MgMn5SSe5 (Cm)

MgMn5SSe5 was built from Mg6SSe5 (C2/m) by replacing 83.3% of the Mg by Ca in an ordered pattern, then replacing Ca by Mn.

Method
HSE06: hybrid DFT (our DFT code), gave the structure
r2SCAN: meta-GGA DFT (our DFT code), relaxed for itself
PBEsol+SOC: plane-wave DFT (VASP), at the HSE06 geometry

Computing times, on virtual CPUs of a shared AMD EPYC server
Method | k-points | One run
HSE06 (our DFT code) | 5×5×5 | 2.2 min on 12 CPUs
r2SCAN (our DFT code) | 5×5×5 | 2.9 min on 2 CPUs
PBEsol+SOC (VASP) | 5×5×5 | not given
PBEsol+DMFT (w2dynamics) | 6×6×6 | not given
One run is the wall time to compute the 12-atom cell from scratch, at fixed geometry with those k-points, plus any analysis of its bands, orbitals and charges, which differs between methods. DMFT's k-points and times are for primitive cells, which can have fewer atoms, and one run covers its bands and all the iterations of its loop.

The formation energy's elemental references include antiferromagnetic fcc Mn and the S8 molecule. Bulk MgMn5SSe5 was computed with parallel spins. At its relaxed geometry under PBEsol, the lower of two antiparallel starts ends about 105 meV per magnetic atom lower, so the moment, gap and stability given are not the ground state's.

Structure
data_MgMn5SSe5
_symmetry_space_group_name_H-M 'Cm'
_symmetry_Int_Tables_number 8
_cell_length_a 6.665
_cell_length_b 11.549
_cell_length_c 6.662
_cell_angle_alpha 90
_cell_angle_beta 109.44
_cell_angle_gamma 90
loop_
_atom_site_label
_atom_site_fract_x
_atom_site_fract_y
_atom_site_fract_z
Mn1 0.7426 0 0.2533
Mg1 0.2585 0 0.7455
Mn2 0.2555 0.1624 0.2536
Mn3 0.2442 0.3377 0.7464
S1 0.4993 0 0.5008
Se1 0.0003 0 0.9995
Se2 0 0.3329 0.0003
Se3 0.5 0.3332 0.5

Stability
At 0 K, the machine-learned potential SevenNet-0 finds no imaginary vibration at the zone centre.

Properties
Method | Band gap (eV) | Formation energy (eV/atom) | Spin moment per atom (μB) | Volume per atom (Å³)
HSE06 | 1.18 | −1.083 | 2.08 | 20.15
r2SCAN | 0.15 | −0.997 | 2.08 | 19.98
PBEsol+SOC | 0.00 | n/a | 2.00 | n/a

N12 in the program VASP disagrees on the formation energy, giving −0.285 eV/atom. PBEsol in our DFT code disagrees on the formation energy, giving −0.427 eV/atom. Dynamical mean-field theory (PBEsol+DMFT in w2dynamics; U = 6 eV and J = 0.76 eV on Mn d; a static U of 3 eV on S p and 3 eV on Se p) describes the paramagnet at 600 K. Such results depend on U and J, and a gap is typically 0.6 eV off. The paramagnet is an insulator, whose gap is set by a wide band with few states. It has a gap of about 2.1 eV and unscreened d moments of up to 4.8 μB.